Relaxed structures: ZrN

One point defect at a time was put into ZrN: N vacancy; Zr vacancy; C interstitial. The perfect cell has 32 atoms. Its lattice was held, and the atoms relaxed.

A neutral C interstitial in ZrN (Fm-3m), 32-atom cell, relaxed in PBE (Quantum ESPRESSO):
{"group": "R3m", "cell": {"a": 12.994, "c": 7.957}, "sites": [["C", "3a", 0, 0, 0.2444], ["N", "3a", 0, 0, 0.4234], ["N", "9b", 0.0816, 0.1632, 0.9063], ["N", "9b", 0.1676, 0.3353, 0.5773], ["N", "9b", 0.1828, 0.0914, 0.5902], ["N", "18c", 0.0002, 0.2513, 0.2452], ["Zr", "3a", 0, 0, 0.7222], ["Zr", "9b", 0.09, 0.18, 0.4075], ["Zr", "9b", 0.1644, 0.0822, 0.0722], ["Zr", "9b", 0.1673, 0.3345, 0.0789], ["Zr", "18c", 0.0031, 0.2522, 0.7486]]}
